Relaxed structures: WTiMo2Te8

One point defect at a time was put into WTiMo2Te8: Ti-on-Mo antisite (site 1 of 2); Te vacancy (site 8 of 8). The perfect cell has 36 atoms. Its lattice was held, and the atoms relaxed.

A neutral Ti-on-Mo antisite (site 1 of 2) in WTiMo2Te8 (P3m1), 36-atom cell, relaxed in rev-vdW-DF2 (VASP):
{"group": "P31m", "cell": {"a": 6.186, "c": 27.955}, "sites": [["Mo", "2b", "1/3", "2/3", 0.1256], ["Mo", "3c", 0, 0.3332, 0.3723], ["Te", "1a", 0, 0, 0.308], ["Te", "1a", 0, 0, 0.4369], ["Te", "1a", 0, 0, 0.8128], ["Te", "1a", 0, 0, 0.9421], ["Te", "2b", "1/3", "2/3", 0.308], ["Te", "2b", "1/3", "2/3", 0.4369], ["Te", "2b", "1/3", "2/3", 0.8127], ["Te", "2b", "1/3", "2/3", 0.9422], ["Te", "3c", 0, 0.3333, 0.5588], ["Te", "3c", 0, 0.3334, 0.6904], ["Te", "3c", 0, 0.336, 0.1902], ["Te", "3c", 0, 0.3361, 0.0609], ["Ti", "1a", 0, 0, 0.1256], ["Ti", "1a", 0, 0, 0.6246], ["Ti", "2b", "1/3", "2/3", 0.6246], ["W", "3c", 0, 0.3336, 0.8775]]}

A neutral Te vacancy (site 8 of 8) in WTiMo2Te8 (P3m1), 36-atom cell, relaxed in rev-vdW-DF2 (VASP):
{"group": "P31m", "cell": {"a": 6.186, "c": 27.955}, "sites": [["Mo", "1a", 0, 0, 0.1265], ["Mo", "2b", "1/3", "2/3", 0.1257], ["Mo", "3c", 0, 0.3332, 0.3728], ["Te", "1a", 0, 0, 0.3085], ["Te", "1a", 0, 0, 0.4373], ["Te", "1a", 0, 0, 0.8735], ["Te", "2b", "1/3", "2/3", 0.3085], ["Te", "2b", "1/3", "2/3", 0.4372], ["Te", "2b", "1/3", "2/3", 0.8018], ["Te", "2b", "1/3", "2/3", 0.9448], ["Te", "3c", 0, 0.3311, 0.0617], ["Te", "3c", 0, 0.3311, 0.6859], ["Te", "3c", 0, 0.3343, 0.1904], ["Te", "3c", 0, 0.3344, 0.555], ["Ti", "1a", 0, 0, 0.6193], ["Ti", "2b", "1/3", "2/3", 0.6207], ["W", "3c", 0, 0.4282, 0.8734]]}
